Relaxed structures: Ti2Pd2Ni2InAl

One point defect at a time was put into Ti2Pd2Ni2InAl: Ti vacancy (8-fold site); Pd vacancy; Ni-on-In antisite. The perfect cell has 32 atoms. Its lattice was held, and the atoms relaxed.

Ti2Pd2Ni2InAl (P-4m2), relaxed in PBEsol:
{"group": "P-4m2", "cell": {"a": 4.261, "c": 6.311}, "sites": [["Al", "1d", 0, 0, 0.5], ["In", "1b", 0.5, 0.5, 0], ["Ni", "2g", 0, 0.5, 0.2706], ["Pd", "2g", 0, 0.5, 0.7303], ["Ti", "1a", 0, 0, 0], ["Ti", "1c", 0.5, 0.5, 0.5]]}

Ti2Pd2Ni2InAl (P-4m2), relaxed in r2SCAN+rVV10:
{"group": "P-4m2", "cell": {"a": 4.275, "c": 6.307}, "sites": [["Al", "1d", 0, 0, 0.5], ["In", "1b", 0.5, 0.5, 0], ["Ni", "2g", 0, 0.5, 0.2693], ["Pd", "2g", 0, 0.5, 0.7301], ["Ti", "1a", 0, 0, 0], ["Ti", "1c", 0.5, 0.5, 0.5]]}

A neutral Ti vacancy (8-fold site) in Ti2Pd2Ni2InAl (P-4m2), 32-atom cell, relaxed in r2SCAN:
{"group": "I-4m2", "cell": {"a": 8.571, "c": 12.668}, "sites": [["Al", "8h", 0.2466, 0.2534, 0.75], ["In", "2a", 0, 0, 0], ["In", "2b", 0, 0, 0.5], ["In", "4f", 0, 0.5, 0.504], ["Ni", "8i", 0, 0.2344, 0.3729], ["Ni", "8i", 0, 0.2531, 0.8683], ["Pd", "8i", 0, 0.2465, 0.6364], ["Pd", "8i", 0, 0.3206, 0.1674], ["Ti", "2d", 0, 0.5, 0.75], ["Ti", "4e", 0, 0, 0.2342], ["Ti", "8g", 0.241, 0.241, 0]]}

A neutral Ti vacancy (8-fold site) in Ti2Pd2Ni2InAl (P-4m2), 32-atom cell, relaxed in PBEsol:
{"group": "I-4m2", "cell": {"a": 8.522, "c": 12.621}, "sites": [["Al", "8h", 0.2465, 0.2535, 0.75], ["In", "2a", 0, 0, 0], ["In", "2b", 0, 0, 0.5], ["In", "4f", 0, 0.5, 0.5045], ["Ni", "8i", 0, 0.2344, 0.3722], ["Ni", "8i", 0, 0.2533, 0.8681], ["Pd", "8i", 0, 0.2461, 0.6364], ["Pd", "8i", 0, 0.3217, 0.1672], ["Ti", "2d", 0, 0.5, 0.75], ["Ti", "4e", 0, 0, 0.2336], ["Ti", "8g", 0.2409, 0.2409, 0]]}

A neutral Ti vacancy (8-fold site) in Ti2Pd2Ni2InAl (P-4m2), 32-atom cell, relaxed in r2SCAN+rVV10:
{"group": "I-4m2", "cell": {"a": 8.549, "c": 12.613}, "sites": [["Al", "8h", 0.2465, 0.2535, 0.75], ["In", "2a", 0, 0, 0], ["In", "2b", 0, 0, 0.5], ["In", "4f", 0, 0.5, 0.5041], ["Ni", "8i", 0, 0.2348, 0.3732], ["Ni", "8i", 0, 0.2531, 0.8682], ["Pd", "8i", 0, 0.2464, 0.636], ["Pd", "8i", 0, 0.3207, 0.1674], ["Ti", "2d", 0, 0.5, 0.75], ["Ti", "4e", 0, 0, 0.2342], ["Ti", "8g", 0.2407, 0.2407, 0]]}

A neutral Pd vacancy in Ti2Pd2Ni2InAl (P-4m2), 32-atom cell, relaxed in r2SCAN:
{"group": "Imm2", "cell": {"a": 8.571, "b": 8.571, "c": 12.668}, "sites": [["Al", "4c", 0.245, 0, 0.5031], ["Al", "4c", 0.2488, 0.5, 0.4996], ["In", "4d", 0, 0.2406, 0.7445], ["In", "4d", 0, 0.2511, 0.252], ["Ni", "2a", 0, 0, 0.389], ["Ni", "2a", 0, 0, 0.88], ["Ni", "2b", 0, 0.5, 0.3908], ["Ni", "2b", 0, 0.5, 0.8777], ["Ni", "8e", 0.2455, 0.2508, 0.115], ["Pd", "2a", 0, 0, 0.1138], ["Pd", "2b", 0, 0.5, 0.1149], ["Pd", "2b", 0, 0.5, 0.6157], ["Pd", "8e", 0.2487, 0.2501, 0.3858], ["Ti", "4c", 0.2445, 0, 0.7447], ["Ti", "4c", 0.2486, 0.5, 0.7508], ["Ti", "4d", 0, 0.237, 0.5076], ["Ti", "4d", 0, 0.251, 0.9977]]}

A neutral Pd vacancy in Ti2Pd2Ni2InAl (P-4m2), 32-atom cell, relaxed in PBEsol:
{"group": "Imm2", "cell": {"a": 8.522, "b": 8.522, "c": 12.621}, "sites": [["Al", "4c", 0.2438, 0.5, 0.504], ["Al", "4c", 0.2489, 0, 0.4995], ["In", "4d", 0, 0.2487, 0.2521], ["In", "4d", 0, 0.2606, 0.7438], ["Ni", "2a", 0, 0, 0.3906], ["Ni", "2a", 0, 0, 0.8782], ["Ni", "2b", 0, 0.5, 0.3877], ["Ni", "2b", 0, 0.5, 0.8809], ["Ni", "8e", 0.2447, 0.2506, 0.1148], ["Pd", "2a", 0, 0, 0.1151], ["Pd", "2a", 0, 0, 0.6159], ["Pd", "2b", 0, 0.5, 0.1145], ["Pd", "8e", 0.249, 0.2502, 0.3856], ["Ti", "4c", 0.245, 0.5, 0.7449], ["Ti", "4c", 0.2483, 0, 0.7509], ["Ti", "4d", 0, 0.2488, 0.9977], ["Ti", "4d", 0, 0.2628, 0.5075]]}

A neutral Pd vacancy in Ti2Pd2Ni2InAl (P-4m2), 32-atom cell, relaxed in r2SCAN+rVV10:
{"group": "Imm2", "cell": {"a": 8.549, "b": 8.549, "c": 12.613}, "sites": [["Al", "4c", 0.2447, 0, 0.5033], ["Al", "4c", 0.2487, 0.5, 0.4996], ["In", "4d", 0, 0.2404, 0.7445], ["In", "4d", 0, 0.2512, 0.252], ["Ni", "2a", 0, 0, 0.3882], ["Ni", "2a", 0, 0, 0.8802], ["Ni", "2b", 0, 0.5, 0.3901], ["Ni", "2b", 0, 0.5, 0.8778], ["Ni", "8e", 0.2455, 0.2504, 0.1153], ["Pd", "2a", 0, 0, 0.1142], ["Pd", "2b", 0, 0.5, 0.1151], ["Pd", "2b", 0, 0.5, 0.6159], ["Pd", "8e", 0.2488, 0.2502, 0.3855], ["Ti", "4c", 0.2442, 0, 0.7446], ["Ti", "4c", 0.2486, 0.5, 0.7508], ["Ti", "4d", 0, 0.2368, 0.5077], ["Ti", "4d", 0, 0.2511, 0.9978]]}

A neutral Ni-on-In antisite in Ti2Pd2Ni2InAl (P-4m2), 32-atom cell, relaxed in r2SCAN:
{"group": "I-4m2", "cell": {"a": 8.571, "c": 12.668}, "sites": [["Al", "8h", 0.2492, 0.2508, 0.75], ["In", "2b", 0, 0, 0.5], ["In", "4f", 0, 0.5, 0.0028], ["Ni", "2a", 0, 0, 0], ["Ni", "8i", 0, 0.2407, 0.8662], ["Ni", "8i", 0, 0.2528, 0.3654], ["Pd", "8i", 0, 0.2417, 0.1357], ["Pd", "8i", 0, 0.2535, 0.6317], ["Ti", "2c", 0, 0.5, 0.25], ["Ti", "2d", 0, 0.5, 0.75], ["Ti", "4e", 0, 0, 0.2539], ["Ti", "8g", 0.2334, 0.2334, 0]]}

A neutral Ni-on-In antisite in Ti2Pd2Ni2InAl (P-4m2), 32-atom cell, relaxed in PBEsol:
{"group": "I-4m2", "cell": {"a": 8.522, "c": 12.621}, "sites": [["Al", "8g", 0.2491, 0.2491, 0.5], ["In", "2c", 0, 0.5, 0.25], ["In", "4e", 0, 0, 0.247], ["Ni", "2d", 0, 0.5, 0.75], ["Ni", "8i", 0, 0.2476, 0.1156], ["Ni", "8i", 0, 0.2596, 0.6166], ["Pd", "8i", 0, 0.2465, 0.3814], ["Pd", "8i", 0, 0.2586, 0.8855], ["Ti", "2a", 0, 0, 0], ["Ti", "2b", 0, 0, 0.5], ["Ti", "4f", 0, 0.5, 0.0042], ["Ti", "8h", 0.2339, 0.2661, 0.75]]}

A neutral Ni-on-In antisite in Ti2Pd2Ni2InAl (P-4m2), 32-atom cell, relaxed in r2SCAN+rVV10:
{"group": "I-4m2", "cell": {"a": 8.549, "c": 12.613}, "sites": [["Al", "8g", 0.2492, 0.2492, 0.5], ["In", "2c", 0, 0.5, 0.25], ["In", "4e", 0, 0, 0.2475], ["Ni", "2d", 0, 0.5, 0.75], ["Ni", "8i", 0, 0.2474, 0.116], ["Ni", "8i", 0, 0.2591, 0.6166], ["Pd", "8i", 0, 0.2469, 0.3816], ["Pd", "8i", 0, 0.258, 0.8854], ["Ti", "2a", 0, 0, 0], ["Ti", "2b", 0, 0, 0.5], ["Ti", "4f", 0, 0.5, 0.0034], ["Ti", "8h", 0.2343, 0.2657, 0.75]]}
